Computed properties of GaB3N2P2 (Cm)

The starting structure is that of BN (P-6m2), with 1/2 of the N replaced by P and 1/4 of the B replaced by Ga in one ordered arrangement.

The DFT code relaxed the cell in PBE+D3(BJ), with the DFT code's soft PAW datasets, plane waves to 420 eV, Gaussian smearing of 0.1 eV.

Computing times, on virtual CPUs of a shared Intel Xeon (Granite Rapids) server
Method | k-points | One run
PBE+D3(BJ) | 12×12×4 | 2.5 min on 6 CPUs
One run is the wall time to compute the 16-atom cell from scratch, at fixed geometry with those k-points, plus any analysis of its bands, orbitals and charges, which differs between methods.

The density of states is a broadened average over interpolated bands, and can be 20% or more from the value at the Fermi level itself. The formation energy's elemental references include orthorhombic P.

Formation energy (eV/atom): PBE+D3(BJ) gives −0.189
Volume per atom (Å³): PBE+D3(BJ) gives 10.96
Density of states within 0.4 eV of E_F (states/eV per atom): PBE+D3(BJ) gives 0.09

It has no band gap in PBE+D3(BJ).

The crystal is monoclinic (Cm). Its primitive cell in extended XYZ format, in Å:
16
Lattice="0.6731 -2.807 0 5.5138 2.8063 0.0016 -0.5535 -0.1327 10.1002" pbc="T T T"
B 5.892 -0.071 0.239
B 2.95 -0.777 6.893
B 0.172 -1.443 8.368
B 2.138 0.513 4.002
B 2.553 -0.872 1.721
B 2.816 0.675 9.009
N -0.337 -0.081 8.932
N 2.881 0.691 7.601
N 4.815 -0.33 4.148
N 2.516 0.603 2.491
P 0.99 -1.247 6.677
P 3.287 -0.696 4.909
P 0.636 -1.332 1.295
P 3.817 -0.569 0.085
Ga 0.334 0.08 4.88
Ga 4.462 1.07 2.83